Relaxed structures from a DFT study of interstitial Si in AlSb (F-43m)

They can include metastable forms and reference structures, such as a clean host or a free molecule. Learned potentials proposed many of the starting structures, and made any amorphous part.

A periodic cell (Al27Sb27Si, charge +3, net moment 1 μB), relaxed in DD-RSH-CAM:
55
Lattice="9.2372 0 -9.2372 0 9.2372 -9.2372 9.2372 9.2372 0" pbc="T T T"
Al 12.325 12.333 -18.406
Al 15.391 15.401 -18.414
Si 9.235 9.247 -18.327
Sb 10.771 10.775 -16.857
Sb 13.856 13.88 -16.85
Sb 16.95 16.955 -16.86
Al 9.275 6.165 -15.312
Al 12.31 9.203 -15.3
Al 6.166 9.272 -15.31
Al 9.206 12.311 -15.298
Al 15.39 12.334 -15.332
Al 12.316 15.41 -15.324
Sb 10.781 7.694 -13.77
Sb 7.704 10.771 -13.769
Sb 13.845 10.807 -13.803
Sb 10.79 13.863 -13.795
Sb 16.922 13.876 -13.808
Sb 13.861 16.939 -13.799
Al 9.278 3.16 -12.263
Al 6.168 6.179 -12.257
Al 12.314 6.155 -12.256
Al 15.305 9.196 -12.263
Al 6.169 12.299 -12.252
Al 9.194 15.319 -12.251
Al 9.236 9.225 -12.246
Al 3.152 9.277 -12.248
Al 12.288 12.299 -12.245
Sb 13.855 13.853 -10.761
Sb 10.8 4.638 -10.69
Sb 7.698 7.699 -10.72
Sb 13.834 7.678 -10.695
Sb 4.632 10.805 -10.683
Sb 10.764 10.768 -10.721
Sb 16.953 10.752 -10.686
Sb 7.671 13.843 -10.692
Sb 10.762 16.945 -10.637
Al 9.236 6.178 -9.192
Al 6.18 9.233 -9.194
Al 12.289 9.234 -9.194
Al 9.233 12.292 -9.198
Al 6.094 3.13 -9.121
Al 3.154 6.071 -9.102
Sb 7.738 4.602 -7.661
Sb 13.866 10.738 -7.668
Sb 10.738 13.85 -7.655
Sb 4.616 7.739 -7.649
Sb 10.788 7.685 -7.644
Sb 7.666 10.807 -7.648
Al 3.19 3.162 -6.229
Al 6.06 6.034 -6.22
Al 9.228 9.245 -6.199
Sb 7.621 7.633 -4.632
Sb 10.833 10.837 -4.629
Sb 4.622 4.605 -4.53
Al 9.259 9.226 -3.166

A periodic cell (Al27Sb27Si, net moment 2 μB), relaxed in DD-RSH-CAM:
55
Lattice="9.2372 0 -9.2372 0 9.2372 -9.2372 9.2372 9.2372 0" pbc="T T T"
Al 15.378 15.387 -18.413
Sb 10.747 10.779 -16.86
Sb 13.826 13.836 -16.907
Sb 16.911 16.91 -16.853
Al 12.326 9.238 -15.35
Al 12.316 15.385 -15.357
Al 9.232 6.145 -15.322
Al 6.159 9.239 -15.34
Al 9.21 12.322 -15.331
Al 15.397 12.345 -15.334
Sb 10.762 7.733 -13.826
Sb 7.699 10.78 -13.8
Sb 13.873 10.776 -13.809
Sb 10.794 13.836 -13.818
Sb 16.966 13.838 -13.765
Sb 13.879 16.911 -13.827
Al 6.172 6.149 -12.265
Al 12.348 6.255 -12.294
Al 15.419 9.242 -12.262
Al 9.238 9.251 -12.257
Al 6.158 12.319 -12.297
Al 12.328 12.303 -12.265
Al 9.207 15.312 -12.284
Al 12.293 18.377 -12.253
Al 9.32 3.109 -12.185
Sb 4.622 10.776 -10.762
Sb 10.774 4.831 -10.718
Sb 7.665 7.737 -10.733
Sb 13.881 7.735 -10.71
Sb 10.776 10.787 -10.72
Sb 16.94 10.779 -10.685
Sb 7.666 13.832 -10.709
Sb 13.882 13.835 -10.733
Sb 10.772 16.784 -10.72
Al 6.161 3.081 -9.158
Al 12.243 3.113 -9.25
Al 3.1 6.071 -9.159
Al 6.133 9.239 -9.175
Al 12.314 9.251 -9.18
Al 9.223 12.301 -9.176
Al 9.258 18.384 -9.185
Al 9.197 6.259 -9.15
Sb 4.602 7.683 -7.655
Sb 7.701 4.643 -7.644
Sb 10.783 7.734 -7.614
Sb 7.677 10.778 -7.631
Sb 13.861 10.781 -7.646
Sb 10.755 13.833 -7.623
Al 3.104 3.08 -6.118
Al 6.153 6.163 -6.104
Al 9.224 9.243 -6.085
Sb 4.607 4.64 -4.565
Sb 7.704 7.683 -4.554
Sb 10.808 10.784 -4.579
Si 1.569 1.561 -1.478

A periodic cell (Al27Sb27Si, charge -1, atomic moments summing to 0.4 μB), relaxed in r2SCAN+rVV10:
55
Lattice="9.2372 0 -9.2372 0 9.2372 -9.2372 9.2372 9.2372 0" pbc="T T T"
Sb 13.849 13.881 -16.968
Sb 10.805 10.817 -16.885
Sb 16.982 16.948 -16.943
Al 9.241 12.34 -15.356
Sb 10.761 7.693 -13.891
Sb 13.862 10.818 -13.901
Sb 16.938 13.845 -13.87
Sb 13.879 16.944 -13.882
Sb 7.693 10.775 -13.845
Sb 10.806 13.876 -13.828
Al 9.248 9.23 -12.319
Al 12.355 12.331 -12.296
Al 9.257 15.425 -12.304
Al 15.403 15.391 -12.335
Sb 13.696 7.537 -10.88
Sb 10.742 4.59 -10.842
Sb 7.705 7.689 -10.78
Sb 4.606 10.79 -10.786
Sb 10.799 10.776 -10.787
Sb 13.923 13.844 -10.755
Sb 7.7 13.883 -10.788
Sb 10.779 16.992 -10.78
Si 8.549 2.427 -10.206
Sb 15.945 9.81 -10.21
Al 9.257 0.149 -9.288
Al 12.294 3.106 -9.261
Al 9.241 6.112 -9.254
Al 15.385 6.206 -9.262
Al 6.152 9.232 -9.258
Al 12.375 9.228 -9.269
Al 9.261 12.338 -9.267
Al 12.329 15.401 -9.262
Al 6.318 3.095 -9.225
Sb 10.789 7.697 -7.756
Sb 4.619 7.701 -7.697
Sb 7.7 10.797 -7.745
Sb 13.846 10.845 -7.701
Sb 10.788 13.872 -7.706
Sb 7.695 4.668 -7.62
Al 12.315 6.174 -6.173
Al 3.082 9.233 -6.158
Al 9.258 9.244 -6.237
Al 15.395 9.256 -6.2
Al 6.165 12.343 -6.206
Al 12.292 12.3 -6.162
Al 9.216 15.374 -6.174
Al 6.148 6.18 -6.123
Sb 7.763 7.704 -4.677
Sb 10.779 10.757 -4.667
Sb 4.613 4.604 -4.639
Al 5.981 9.018 -3.292
Al 2.985 6.052 -3.158
Al 9.219 12.241 -3.162
Al 6.16 3.089 -3.079
Al 12.326 9.242 -3.113
